Relaxed structures: BaSc2Te4O12

A uniaxial stress strained BaSc2Te4O12 along [100]. Positive strain is tensile. The atoms and the rest of the lattice relaxed, so that the only stress is the imposed one.

BaSc2Te4O12 (P-1), relaxed in r2SCAN (VASP):
{"group": "P-1", "cell": {"a": 5.642, "b": 7.206, "c": 7.966, "alpha": 85.46, "beta": 89.27, "gamma": 85.28}, "sites": [["Ba", "1a", 0, 0, 0], ["O", "2i", 0.0271, 0.7104, 0.5605], ["O", "2i", 0.1572, 0.6442, 0.9118], ["O", "2i", 0.2282, 0.9411, 0.2937], ["O", "2i", 0.2827, 0.0168, 0.6632], ["O", "2i", 0.3182, 0.4147, 0.2161], ["O", "2i", 0.4217, 0.2543, 0.8895], ["Sc", "1b", 0, 0, 0.5], ["Sc", "1e", 0.5, 0.5, 0], ["Te", "2i", 0.0038, 0.5319, 0.7405], ["Te", "2i", 0.4872, 0.2063, 0.6645]]}

BaSc2Te4O12 (P-1), relaxed in LAK (VASP):
{"group": "P-1", "cell": {"a": 5.687, "b": 7.305, "c": 8.02, "alpha": 85.3, "beta": 89.26, "gamma": 85.44}, "sites": [["Ba", "1a", 0, 0, 0], ["O", "2i", 0.0264, 0.7142, 0.5613], ["O", "2i", 0.1596, 0.6451, 0.9122], ["O", "2i", 0.2303, 0.9429, 0.2948], ["O", "2i", 0.2791, 0.0194, 0.6654], ["O", "2i", 0.3162, 0.4093, 0.2128], ["O", "2i", 0.4238, 0.2577, 0.8867], ["Sc", "1b", 0, 0, 0.5], ["Sc", "1e", 0.5, 0.5, 0], ["Te", "2i", 0.0033, 0.5371, 0.7411], ["Te", "2i", 0.4876, 0.2046, 0.6637]]}

BaSc2Te4O12 (P-1), -1.2% uniaxial strain along [100], relaxed in r2SCAN (VASP):
{"group": "P-1", "cell": {"a": 5.574, "b": 7.232, "c": 8.018, "alpha": 86.07, "beta": 89.31, "gamma": 85.56}, "sites": [["Ba", "1a", 0, 0, 0], ["O", "2i", 0.0224, 0.7128, 0.5611], ["O", "2i", 0.158, 0.6452, 0.9105], ["O", "2i", 0.2232, 0.9359, 0.2922], ["O", "2i", 0.2877, 0.0146, 0.6602], ["O", "2i", 0.3192, 0.4212, 0.2167], ["O", "2i", 0.4167, 0.2534, 0.8906], ["Sc", "1b", 0, 0, 0.5], ["Sc", "1e", 0.5, 0.5, 0], ["Te", "2i", 0.0071, 0.5333, 0.7375], ["Te", "2i", 0.4879, 0.2078, 0.6664]]}

BaSc2Te4O12 (P-1), -1.2% uniaxial strain along [100], relaxed in PBEsol (VASP):
{"group": "P-1", "cell": {"a": 5.526, "b": 7.121, "c": 7.986, "alpha": 88.03, "beta": 88.95, "gamma": 86.38}, "sites": [["Ba", "1a", 0, 0, 0], ["O", "2i", 0.0134, 0.7097, 0.5557], ["O", "2i", 0.1635, 0.6479, 0.9075], ["O", "2i", 0.2099, 0.9263, 0.2856], ["O", "2i", 0.3026, 0.0022, 0.6468], ["O", "2i", 0.316, 0.449, 0.2218], ["O", "2i", 0.3963, 0.2505, 0.8922], ["Sc", "1b", 0, 0, 0.5], ["Sc", "1e", 0.5, 0.5, 0], ["Te", "2i", 0.0189, 0.5247, 0.7298], ["Te", "2i", 0.4939, 0.2089, 0.6656]]}

BaSc2Te4O12 (P-1), -2.4% uniaxial strain along [100], relaxed in r2SCAN (VASP):
{"group": "P-1", "cell": {"a": 5.506, "b": 7.268, "c": 8.071, "alpha": 86.79, "beta": 89.49, "gamma": 85.82}, "sites": [["Ba", "1a", 0, 0, 0], ["O", "2i", 0.0151, 0.7162, 0.5627], ["O", "2i", 0.1585, 0.6465, 0.9096], ["O", "2i", 0.2169, 0.9285, 0.291], ["O", "2i", 0.2943, 0.0119, 0.6569], ["O", "2i", 0.3205, 0.4275, 0.2167], ["O", "2i", 0.4111, 0.2533, 0.8906], ["Sc", "1b", 0, 0, 0.5], ["Sc", "1e", 0.5, 0.5, 0], ["Te", "2i", 0.0097, 0.5354, 0.7345], ["Te", "2i", 0.4883, 0.2093, 0.6676]]}

BaSc2Te4O12 (P-1), -2.4% uniaxial strain along [100], relaxed in PBEsol (VASP):
{"group": "P-1", "cell": {"a": 5.459, "b": 7.156, "c": 8.036, "alpha": 88.43, "beta": 89.28, "gamma": 86.48}, "sites": [["Ba", "1a", 0, 0, 0], ["O", "2i", 0.0061, 0.7124, 0.5569], ["O", "2i", 0.1633, 0.6491, 0.907], ["O", "2i", 0.2049, 0.9208, 0.2855], ["O", "2i", 0.3068, 0.9999, 0.6461], ["O", "2i", 0.3182, 0.4523, 0.2216], ["O", "2i", 0.3932, 0.2508, 0.8917], ["Sc", "1b", 0, 0, 0.5], ["Sc", "1e", 0.5, 0.5, 0], ["Te", "2i", 0.0199, 0.5272, 0.7278], ["Te", "2i", 0.4929, 0.2098, 0.6664]]}

BaSc2Te4O12 (P-1), -3.6% uniaxial strain along [100], relaxed in r2SCAN (VASP):
{"group": "P-1", "cell": {"a": 5.439, "b": 7.317, "c": 8.117, "alpha": 87.49, "beta": 89.77, "gamma": 86.02}, "sites": [["Ba", "1a", 0, 0, 0], ["O", "2i", 0.006, 0.7206, 0.5651], ["O", "2i", 0.1584, 0.6478, 0.9091], ["O", "2i", 0.2103, 0.9203, 0.29], ["O", "2i", 0.301, 0.0093, 0.6542], ["O", "2i", 0.3224, 0.4339, 0.2169], ["O", "2i", 0.4056, 0.2537, 0.8902], ["Sc", "1b", 0, 0, 0.5], ["Sc", "1e", 0.5, 0.5, 0], ["Te", "2i", 0.0115, 0.5382, 0.7317], ["Te", "2i", 0.488, 0.2108, 0.6684]]}

BaSc2Te4O12 (P-1), -3.6% uniaxial strain along [100], relaxed in PBEsol (VASP):
{"group": "P-1", "cell": {"a": 5.392, "b": 7.196, "c": 8.081, "alpha": 88.8, "beta": 89.7, "gamma": 86.53}, "sites": [["Ba", "1a", 0, 0, 0], ["O", "2i", 0.0027, 0.2843, 0.4412], ["O", "2i", 0.1624, 0.6503, 0.9069], ["O", "2i", 0.1994, 0.9145, 0.2856], ["O", "2i", 0.3113, 0.9974, 0.6457], ["O", "2i", 0.3212, 0.4549, 0.2215], ["O", "2i", 0.3903, 0.2514, 0.8911], ["Sc", "1b", 0, 0, 0.5], ["Sc", "1e", 0.5, 0.5, 0], ["Te", "2i", 0.0197, 0.5301, 0.7262], ["Te", "2i", 0.4914, 0.2108, 0.667]]}

BaSc2Te4O12 (P-1), -3.6% uniaxial strain along [100], relaxed in LAK (VASP):
{"group": "P-1", "cell": {"a": 5.482, "b": 7.434, "c": 8.15, "alpha": 87.13, "beta": 89.33, "gamma": 86.24}, "sites": [["Ba", "1a", 0, 0, 0], ["O", "2i", 0.009, 0.7242, 0.5651], ["O", "2i", 0.1611, 0.6485, 0.9099], ["O", "2i", 0.2158, 0.9255, 0.2904], ["O", "2i", 0.2938, 0.0133, 0.6582], ["O", "2i", 0.3191, 0.4299, 0.2155], ["O", "2i", 0.4064, 0.2569, 0.8896], ["Sc", "1b", 0, 0, 0.5], ["Sc", "1e", 0.5, 0.5, 0], ["Te", "2i", 0.0133, 0.5435, 0.7321], ["Te", "2i", 0.4882, 0.2089, 0.6687]]}

BaSc2Te4O12 (P-1), -3.6% uniaxial strain along [100], other dimensions held, relaxed in r2SCAN (VASP):
{"group": "P-1", "cell": {"a": 5.439, "b": 7.204, "c": 7.965, "alpha": 85.45, "beta": 89.3, "gamma": 85.41}, "sites": [["Ba", "1a", 0, 0, 0], ["O", "2i", 0.0258, 0.7097, 0.5563], ["O", "2i", 0.1522, 0.6448, 0.9114], ["O", "2i", 0.2214, 0.9368, 0.2911], ["O", "2i", 0.2887, 0.0106, 0.664], ["O", "2i", 0.3294, 0.4236, 0.2247], ["O", "2i", 0.4154, 0.2503, 0.8953], ["Sc", "1b", 0, 0, 0.5], ["Sc", "1e", 0.5, 0.5, 0], ["Te", "2i", 0.0066, 0.5306, 0.7359], ["Te", "2i", 0.4843, 0.2093, 0.6682]]}

BaSc2Te4O12 (P-1), -3.6% uniaxial strain along [100], other dimensions held, relaxed in PBEsol (VASP):
{"group": "P-1", "cell": {"a": 5.392, "b": 7.089, "c": 7.932, "alpha": 87.57, "beta": 88.78, "gamma": 86.33}, "sites": [["Ba", "1a", 0, 0, 0], ["O", "2i", 0.0163, 0.7073, 0.5516], ["O", "2i", 0.1583, 0.6475, 0.909], ["O", "2i", 0.2065, 0.9241, 0.2845], ["O", "2i", 0.306, 0.9971, 0.6492], ["O", "2i", 0.3254, 0.4507, 0.2289], ["O", "2i", 0.393, 0.2486, 0.8952], ["Sc", "1b", 0, 0, 0.5], ["Sc", "1e", 0.5, 0.5, 0], ["Te", "2i", 0.0193, 0.5223, 0.7288], ["Te", "2i", 0.4907, 0.2107, 0.6656]]}
